Relaxed structures: SrHfO3

The crystal structure of SrHfO3 was changed from I4/mcm to Pm-3m, Pnma or Cmcm. The composition was held, and the atoms and the lattice relaxed within each structure's symmetry.

SrHfO3 (Pnma), relaxed in PBE (VASP):
{"group": "Pnma", "cell": {"a": 5.829, "b": 8.207, "c": 5.799}, "sites": [["Hf", "4b", 0, 0, 0.5], ["O", "4c", 0.0145, 0.75, 0.5679], ["O", "8d", 0.2192, 0.5357, 0.2191], ["Sr", "4c", 0.0252, 0.25, 0.9944]]}

SrHfO3 (Cmcm), relaxed in PBE (VASP):
{"group": "Cmcm", "cell": {"a": 8.179, "b": 8.266, "c": 8.225}, "sites": [["Hf", "8d", 0.25, 0.25, 0], ["O", "8e", 0.2161, 0.5, 0], ["O", "8f", 0, 0.2184, 0.0425], ["O", "8g", 0.2063, 0.2459, 0.75], ["Sr", "4c", 0, 0.0095, 0.75], ["Sr", "4c", 0, 0.4939, 0.25]]}
